Relaxed structures: Y3Sc4InN8

One point defect at a time was put into Y3Sc4InN8: Sc vacancy (site 3 of 4); Y-on-Sc antisite (site 3 of 4); Y vacancy (site 3 of 3). The perfect cell has 32 atoms. Its lattice was held, and the atoms relaxed.

A neutral Sc vacancy (site 3 of 4) in Y3Sc4InN8 (Pm), 32-atom cell, spin-polarized, relaxed in PBE (Quantum ESPRESSO):
31
Lattice="0 -6.6418 0 5.7779 -3.3209 0.0178 -1.8926 3.3209 10.7836" pbc="T T T"
Y 2.871 -4.981 0.055
Y 2.876 -1.66 0.052
N 1.869 -6.629 1.346
N 4.802 -4.981 1.329
N 1.869 -3.334 1.346
N 4.796 -8.302 1.369
In 0.965 -1.66 2.626
In 0.906 -4.981 2.727
Sc 3.965 -6.673 2.779
Sc 3.965 -3.29 2.779
N 2.924 -1.66 3.855
N 3.078 -4.981 4.03
N -0.018 -3.21 3.979
N -0.018 -0.111 3.979
Y 1.988 -6.64 5.357
Sc 4.823 -4.981 5.382
Y 1.988 -3.323 5.357
N 0.996 -1.66 6.72
N 3.791 -6.532 6.878
N 1.181 -4.981 6.87
N 3.791 -3.431 6.878
Y -0.013 -3.347 8.019
Y -0.013 0.026 8.019
Sc 2.921 -4.981 8.125
Sc 2.937 -1.66 8.082
N 2.025 -3.301 9.466
N -1.023 -1.66 9.528
N 2.025 -0.02 9.466
N -1.048 1.66 9.479
Sc 3.847 -3.317 10.798
Sc 3.847 -0.004 10.798

A neutral Y-on-Sc antisite (site 3 of 4) in Y3Sc4InN8 (Pm), 32-atom cell, relaxed in PBE (Quantum ESPRESSO):
32
Lattice="0 -6.6418 0 5.7779 -3.3209 0.0178 -1.8926 3.3209 10.7836" pbc="T T T"
Y 2.875 -4.981 0.067
Y 2.875 -1.66 0.071
N 4.799 -8.302 1.361
N 1.905 -6.64 1.369
N 4.789 -4.981 1.363
N 1.905 -3.323 1.369
In 0.951 -4.981 2.638
Sc 3.931 -6.623 2.716
Sc 3.931 -3.34 2.716
In 0.958 -1.66 2.668
N 3.065 -4.981 4.016
N -0.055 -3.277 4.033
N 2.998 -1.66 3.969
N -0.055 -0.043 4.033
Y 1.96 -6.645 5.347
Y 1.96 -3.318 5.347
Y 4.831 -8.302 5.387
Sc 4.808 -4.981 5.392
N 1 -1.66 6.739
N 3.863 -6.592 6.777
N 1.031 -4.981 6.772
N 3.863 -3.37 6.777
Sc 2.926 -4.981 8.11
Y 0.01 -3.311 8.107
Y 0.01 -0.009 8.107
Sc 2.912 -1.66 8.153
N 2.044 -3.309 9.43
N 2.044 -0.012 9.43
N -1.045 -1.66 9.512
N -1.047 1.66 9.499
Sc 3.84 -3.324 10.793
Sc 3.84 0.003 10.793

A neutral Y vacancy (site 3 of 3) in Y3Sc4InN8 (Pm), 32-atom cell, spin-polarized, relaxed in PBE (Quantum ESPRESSO):
31
Lattice="0 -6.6418 0 5.7779 -3.3209 0.0178 -1.8926 3.3209 10.7836" pbc="T T T"
Sc 5.75 -3.321 0.05
N 4.76 -8.308 1.398
N 1.924 -6.642 1.385
N 4.76 -4.976 1.398
N 1.887 -3.321 1.35
Sc 3.904 -6.642 2.73
In 0.945 -4.982 2.661
Sc 3.939 -3.321 2.732
In 0.945 -1.66 2.661
N 3.055 -4.991 4.007
N -0.077 -3.321 4.046
N 3.055 -1.651 4.007
N -0.08 0 4.092
Y 1.957 -3.321 5.299
Sc -0.932 -1.625 5.435
Sc -0.932 1.625 5.435
Y 1.918 0 5.458
N 0.981 -4.885 6.623
N 0.981 -1.757 6.623
N 3.835 -3.321 6.675
N 3.874 -6.642 6.792
Y 0.034 -3.321 8.075
Sc 3.002 -4.985 8.154
Sc 3.002 -1.657 8.154
N 2.052 -3.321 9.4
N 2.161 0 9.463
N -1.121 -1.726 9.589
N -1.121 1.726 9.589
Sc 3.877 -3.321 10.733
Y 0.969 -1.625 10.754
Y 0.969 1.625 10.754
